Tetragonal Bi2IrFeO6 from first principles

The starting structure is that of Bi2FeCoO6 (P4mm), with Co replaced by Ir.

PBE: plane-wave DFT (VASP), gave the structure
MACE-MPA-0: machine-learned potential, relaxed for itself
r2SCAN: meta-GGA DFT (VASP), at the PBE geometry

Computing times, on virtual CPUs of a shared server
Method | k-points | One run
PBE (VASP) | 8×8×4 | 2.1 min on 8 CPUs
r2SCAN (VASP) | 8×8×4 | 11 min on 8 CPUs
MACE-MPA-0 | n/a | under 1 s on 1 CPU
One run is the wall time to compute the 10-atom cell from scratch, at fixed geometry with those k-points, plus any analysis of its bands, orbitals and charges, which differs between methods.

A machine-learned potential finds that this structure, once disturbed, distorts and gains at least 88 meV per atom. The density of states is a broadened average over interpolated bands, and can be 20% or more from the value at the Fermi level itself. PBE often misses the gap of magnetic compounds like this one. The spins were started parallel, and another order may lie lower.

data_Bi2IrFeO6
_symmetry_space_group_name_H-M 'P4mm'
_symmetry_Int_Tables_number 99
_cell_length_a 3.925
_cell_length_b 3.925
_cell_length_c 8.759
_cell_angle_alpha 90
_cell_angle_beta 90
_cell_angle_gamma 90
loop_
_atom_site_label
_atom_site_fract_x
_atom_site_fract_y
_atom_site_fract_z
O1 0.5 0.5 0.0966
O2 0.5 0.5 0.5707
O3 0 0.5 0.3709
O4 0 0.5 0.8476
Fe1 0.5 0.5 0.7886
Ir1 0.5 0.5 0.3226
Bi1 0 0 0.0002
Bi2 0 0 0.5281

Method | Formation energy (eV/atom) | Spin moment per atom (μB) | Volume per atom (Å³) | Density of states at E_F (states/eV per atom)
PBE | −0.884 | 0.47 | 13.50 | 0.45
MACE-MPA-0 | n/a | n/a | 13.89 | n/a
r2SCAN | n/a | 0.51 | n/a | 0.29

It has no band gap in PBE, and the states at the Fermi level are mainly Fe d and Ir d.

At 0 K, MACE-MPA-0 finds it unstable, with imaginary vibration at the zone centre (down to 99i cm⁻¹).